Relaxed structures: Ba2GeTe4

In Ba2GeTe4, every Te atom was replaced by S or Se. Each began in the structure of Ba2GeTe4, and the atoms and the lattice relaxed within its symmetry.

Ba2GeTe4 (P21/m), relaxed in r2SCAN-L (VASP):
{"group": "P2_1/m", "cell": {"a": 7.739, "b": 7.692, "c": 9.528, "beta": 108.13}, "sites": [["Ba", "2e", 0.2345, 0.25, 0.0589], ["Ba", "2e", 0.257, 0.25, 0.5643], ["Ge", "2e", 0.2213, 0.75, 0.8025], ["Te", "2e", 0.3948, 0.75, 0.0834], ["Te", "2e", 0.4024, 0.75, 0.6131], ["Te", "4f", 0.0023, 0.5086, 0.2584]]}

Ba2GeTe4 (P21/m), relaxed in LDA (SIESTA):
{"group": "P2_1/m", "cell": {"a": 7.445, "b": 7.467, "c": 9.333, "beta": 108.54}, "sites": [["Ba", "2e", 0.2351, 0.25, 0.0578], ["Ba", "2e", 0.2563, 0.25, 0.5669], ["Ge", "2e", 0.2152, 0.75, 0.7993], ["Te", "2e", 0.3899, 0.75, 0.0891], ["Te", "2e", 0.3984, 0.75, 0.6038], ["Te", "4f", 0.0187, 0.5148, 0.2631]]}

Ba2GeS4 (P21/m), relaxed in HSE06 (our DFT code):
{"group": "P2_1/m", "cell": {"a": 6.844, "b": 6.839, "c": 8.893, "beta": 108.51}, "sites": [["Ba", "2e", 0.2135, 0.25, 0.0445], ["Ba", "2e", 0.2809, 0.25, 0.5715], ["Ge", "2e", 0.2134, 0.75, 0.7906], ["S", "2e", 0.3682, 0.75, 0.0504], ["S", "2e", 0.4178, 0.75, 0.6411], ["S", "4f", 0.0033, 0.0028, 0.7301]]}

Ba2GeS4 (P21/m), relaxed in PBEsol (our DFT code):
{"group": "P2_1/m", "cell": {"a": 6.68, "b": 6.725, "c": 8.805, "beta": 109.12}, "sites": [["Ba", "2e", 0.2108, 0.25, 0.0438], ["Ba", "2e", 0.2878, 0.25, 0.5764], ["Ge", "2e", 0.2075, 0.75, 0.7876], ["S", "2e", 0.3654, 0.75, 0.0534], ["S", "2e", 0.4168, 0.75, 0.6372], ["S", "4f", 0.0078, 0.5082, 0.2743]]}

Ba2GeS4 (P21/m), relaxed in r2SCAN (our DFT code):
{"group": "P2_1/m", "cell": {"a": 6.797, "b": 6.85, "c": 8.923, "beta": 108.94}, "sites": [["Ba", "2e", 0.2104, 0.25, 0.0431], ["Ba", "2e", 0.2875, 0.25, 0.5755], ["Ge", "2e", 0.2094, 0.75, 0.7884], ["S", "2e", 0.3648, 0.75, 0.0496], ["S", "2e", 0.4166, 0.75, 0.641], ["S", "4f", 0.0013, 0.5035, 0.2726]]}

Ba2GeSe4 (P21/m), relaxed in r2SCAN-L (VASP):
{"group": "P2_1/m", "cell": {"a": 7.097, "b": 7.134, "c": 9.145, "beta": 108.87}, "sites": [["Ba", "2e", 0.2182, 0.25, 0.049], ["Ba", "2e", 0.278, 0.25, 0.5734], ["Ge", "2e", 0.2112, 0.75, 0.7917], ["Se", "2e", 0.3751, 0.75, 0.0628], ["Se", "2e", 0.4122, 0.75, 0.6291], ["Se", "4f", 0.0066, 0.5081, 0.2696]]}
